Magnetic moments of KVSb4 (Pnma)

The starting structure is that of KGaSb4 (Pnma), with Ga replaced by V.

VASP relaxed the atoms and the lattice in PBE, with PBE PAW potentials (K_sv, V_pv, Sb), a 520 eV cutoff, Gaussian smearing of 0.1 eV and 3×6×2 k-points along the computed cell's own vectors. The spins are collinear and spin–orbit coupling is left out, so no moment has an orbital part. An atom's moment is the part within a sphere round it, so the atoms' moments needn't add up to the cell's. In a test, such moments on V to Ni lay typically 0.2 to 0.4 μB from measured ordered moments. In a test, a search of spin orders like the one below ended with antiparallel spins for three in four known antiferromagnets, and with parallel ones for seven in eight ferromagnets.

Computing times, on virtual CPUs of a shared Intel Xeon server
Method | k-points | Work | Runs | Total CPU time
PBE (VASP) | 3×6×2 | 1 cell of 24 atoms, relaxed | 10 | 11 h
A total includes any relaxation, mostly from another method's geometry, and further runs for band edges, spin states, other properties or references, whose cells and meshes can differ.

The atoms moved far, or the cell changed much in shape, as it relaxed. So its bonds may not be those of the starting structure. The PBE formation energy is against the pure elements, each relaxed by the same method, and has no fitted corrections. In a test on known compounds, such values lay typically 0.05 eV per atom from measured enthalpies, and over 0.18 in one case of ten. It doesn't show whether the crystal is stable against other compounds.

Net spin moment of the 24-atom cell: PBE gives 0.00 μB
Formation energy: PBE gives −0.018 eV/atom
Volume: PBE gives 30.32 Å³ per atom

In PBE the state given has antiparallel spins that cancel, and no gap or one of under 0.1 eV. Its spins started with sizes of 2.5 μB on V. The crystal was first relaxed from a start with parallel spins, and two other patterns of signs were then tried at that geometry. The lower lay 14 meV per atom of V below the first state, so it was relaxed in its turn and is the one given. The first had parallel spins, with a net moment of 5.98 μB for this cell. An order that wasn't tried may lie lower. The relaxation kept the symmetry of the atoms and their starting spins. Any distortions of under 0.02 Å were then averaged out.

The crystal is orthorhombic (Pnma). Its 24-atom cell in fractional coordinates:
a, b, c = 8.698, 4.749, 17.618 Å; α, β, γ = 90°, 90°, 90°
K 0.6576 0.75 0.9441
K 0.3424 0.25 0.0559
K 0.1576 0.75 0.5559
K 0.8424 0.25 0.4441
V 0.761 0.75 0.164
V 0.239 0.25 0.836
V 0.261 0.75 0.336
V 0.739 0.25 0.664
Sb 0.256 0.75 0.9057
Sb 0.744 0.25 0.0943
Sb 0.756 0.75 0.5943
Sb 0.244 0.25 0.4057
Sb 0.9779 0.75 0.2707
Sb 0.0221 0.25 0.7293
Sb 0.4779 0.75 0.2293
Sb 0.5221 0.25 0.7707
Sb 0.0143 0.75 0.0545
Sb 0.9857 0.25 0.9455
Sb 0.5143 0.75 0.4455
Sb 0.4857 0.25 0.5545
Sb 0.2877 0.75 0.7372
Sb 0.7123 0.25 0.2628
Sb 0.7877 0.75 0.7628
Sb 0.2123 0.25 0.2372

Spin moments in μB, in the same order of atoms:
PBE: 0.00 0.00 0.00 0.00 1.50 −1.50 1.50 −1.50 0.05 −0.05 0.05 −0.05 −0.08 0.08 −0.08 0.08 −0.02 0.02 −0.02 0.02 −0.02 0.02 −0.02 0.02